Triclinic CuHg2InTeS3 from first principles

CuHg2InTeS3 was built from CuHg2GaTe4 (I-4) by replacing 75% of the Te by S in an ordered pattern, then replacing Ga by In.

The geometry is from r2SCAN (500 eV cutoff). Values from the hybrid HSE06, PBEsol and the hybrid HISS+SOC follow a separate relaxation.

Computing times, on virtual CPUs of a shared AMD EPYC server
Method | k-points | One run
r2SCAN | 5×5×7 | 4.3 min on 1 CPU
PBEsol | 5×5×7 | 2.6 min on 1 CPU
r2SCAN+SOC | 5×5×7 | 3.8 min on 4 CPUs
HSE06 | 3×3×4 | 3 min on 1 CPU
HISS+SOC | 3×3×4 | 3.6 min on 12 CPUs
One run is the wall time to compute the 8-atom cell from scratch, at fixed geometry with those k-points, plus any analysis of its bands, orbitals and charges, which differs between methods. Semilocal runs correct the energies, forces and stresses of HSE06 and HISS+SOC for a coarse k-mesh, and a single run's time leaves them out.

The formation energy's elemental references include the S8 molecule. HISS is a doubly range-separated hybrid on PBE, with exact exchange only at middle range. The HSE06 k-mesh is coarse, which can put its gap about 0.1 eV off.

The crystal is triclinic (P1). Its primitive cell in fractional coordinates:
a, b, c = 7.133, 7.245, 7.15 Å; α, β, γ = 131.3°, 131.07°, 71.39°
Cu 0.9903 0.0459 0.0033
In 0.7322 0.2221 0.4704
S 0.6564 0.112 0.0087
S 0.8805 0.8922 0.5354
S 0.3577 0.3418 0.465
Te 0.1037 0.659 0.99
Hg 0.5173 0.4831 0.0075
Hg 0.2619 0.7439 0.5198

In has 3 S at 2.50 to 2.51 and 1 Te at 2.78 Å; Cu has 3 S at 2.29 to 2.30 and 1 Te at 2.61 Å; Hg has 3 S at 2.56 to 2.66 and 1 Te at 2.77 to 2.78 Å.

At 0 K, r2SCAN finds no imaginary vibration at the zone centre.

Band gap (eV): r2SCAN gives 0.05, HSE06 gives 0.66, PBEsol gives 0.02, HISS+SOC gives 1.05
Formation energy (eV/atom): r2SCAN gives −0.389, HSE06 gives −0.401, PBEsol gives −0.302
Volume per atom (Å³): r2SCAN gives 25.62, HSE06 gives 25.70, PBEsol gives 24.96, HISS+SOC gives 25.12
Bulk modulus (GPa): PBEsol gives 60
Harmonic-mean electron mass (m_e): HSE06 gives 0.075, HISS+SOC gives 0.109
Harmonic-mean hole mass (m_e): HSE06 gives 0.20, HISS+SOC gives 0.26

The r2SCAN gap is so narrow that the bands may be crossed or inverted.